Relaxed structures: SiC2N4

In SiC2N4, every Si atom was replaced by Ge or Sn. Each began in the structure of SiC2N4, and the atoms and the lattice relaxed within its symmetry.

SiC2N4 (Pn-3m), relaxed in vdW-DF3-opt2 (Quantum ESPRESSO):
{"group": "Pn-3m", "origin": 2, "cell": {"a": 6.682}, "sites": [["C", "4c", 0, 0, 0.5], ["N", "8e", 0.1045, 0.1045, 0.3955], ["Si", "2a", 0.25, 0.25, 0.25]]}

GeC2N4 (Pn-3m), unstable to distortion according to a learned potential, relaxed in HSE06 (our DFT code):
{"group": "Pn-3m", "origin": 2, "cell": {"a": 6.848}, "sites": [["C", "4c", 0, 0, 0.5], ["Ge", "2a", 0.25, 0.25, 0.25], ["N", "8e", 0.1009, 0.1009, 0.3991]]}

GeC2N4 (Pn-3m), unstable to distortion according to a learned potential, relaxed in LDA (Quantum ESPRESSO):
{"group": "Pn-3m", "origin": 2, "cell": {"a": 6.837}, "sites": [["C", "4c", 0, 0, 0.5], ["Ge", "2a", 0.25, 0.25, 0.25], ["N", "8e", 0.1014, 0.1014, 0.3986]]}

GeC2N4 (Pn-3m), unstable to distortion according to a learned potential, relaxed in vdW-DF3-opt2 (Quantum ESPRESSO):
{"group": "Pn-3m", "origin": 2, "cell": {"a": 6.889}, "sites": [["C", "4c", 0, 0, 0.5], ["Ge", "2a", 0.25, 0.25, 0.25], ["N", "8e", 0.1013, 0.1013, 0.3987]]}

SnC2N4 (Pn-3m), unstable to distortion according to a learned potential, relaxed in LDA (Quantum ESPRESSO):
{"group": "Pn-3m", "origin": 2, "cell": {"a": 7.262}, "sites": [["C", "4c", 0, 0, 0.5], ["N", "8e", 0.0957, 0.0957, 0.4043], ["Sn", "2a", 0.25, 0.25, 0.25]]}

SnC2N4 (Pn-3m), unstable to distortion according to a learned potential, relaxed in vdW-DF3-opt2 (Quantum ESPRESSO):
{"group": "Pn-3m", "origin": 2, "cell": {"a": 7.325}, "sites": [["C", "4c", 0, 0, 0.5], ["N", "8e", 0.0955, 0.0955, 0.4045], ["Sn", "2a", 0.25, 0.25, 0.25]]}

GeC2N4 (Pn-3m), held on the lattice of SiC2N4, relaxed in LDA (Quantum ESPRESSO):
{"group": "Pn-3m", "origin": 2, "cell": {"a": 6.633}, "sites": [["C", "4c", 0, 0, 0.5], ["Ge", "2a", 0.25, 0.25, 0.25], ["N", "8e", 0.1025, 0.1025, 0.3975]]}

GeC2N4 (Pn-3m), held on the lattice of SiC2N4, relaxed in vdW-DF3-opt2 (Quantum ESPRESSO):
{"group": "Pn-3m", "origin": 2, "cell": {"a": 6.682}, "sites": [["C", "4c", 0, 0, 0.5], ["Ge", "2a", 0.25, 0.25, 0.25], ["N", "8e", 0.1024, 0.1024, 0.3976]]}
